Computed properties of MoReS2Se2 (P-6m2)

The starting structure is that of MoS2 (P6_3/mmc), with half of the S replaced by Se and half of the Mo replaced by Re in one ordered arrangement.

Method
Structure relaxed by PBE+D3(BJ) in our DFT code. Also run on that structure: the hybrid HSE06 (our DFT code) and LDA (VASP).

Computing times, on virtual CPUs of a shared Intel Xeon (Granite Rapids) server
Method | k-points | One run
PBE+D3(BJ) (our DFT code) | 14×14×3 | 4.2 min on 1 CPU
LDA (VASP) | 14×14×3 | not given
r2SCAN (our DFT code) | 14×14×3 | 5 min on 1 CPU
HSE06 (our DFT code) | 8×8×2 | 2.4 min on 4 CPUs
One run is the wall time to compute the 6-atom cell from scratch, at fixed geometry with those k-points, plus any analysis of its bands, orbitals and charges, which differs between methods.

A machine-learned potential finds that this structure, once disturbed, distorts and gains at least 33 meV per atom. The density of states is a broadened average over interpolated bands, and can be 20% or more from the value at the Fermi level itself. The formation energy's elemental references include the S8 molecule. The spins were started parallel, and another order may lie lower.

Structure
data_MoReS2Se2
_symmetry_space_group_name_H-M 'P-6m2'
_symmetry_Int_Tables_number 187
_cell_length_a 3.258
_cell_length_b 3.258
_cell_length_c 12.167
_cell_angle_alpha 90
_cell_angle_beta 90
_cell_angle_gamma 120
loop_
_atom_site_label
_atom_site_fract_x
_atom_site_fract_y
_atom_site_fract_z
S1 0.3333 0.6667 0.1212
Se1 0.6667 0.3333 0.3618
Mo1 0.3333 0.6667 0.5
Re1 0.6667 0.3333 0

Properties
Property | PBE+D3(BJ) | HSE06 | LDA
Formation energy (eV/atom) | −0.531 | n/a | n/a
Spin moment per atom (μB) | 0.07 | 0.14 | 0.00
Volume per atom (Å³) | 18.64 | n/a | n/a
Density of states at E_F (states/eV per atom) | 0.39 | n/a | 0.73

It has no band gap in PBE+D3(BJ), and the states at the Fermi level are mainly Re d.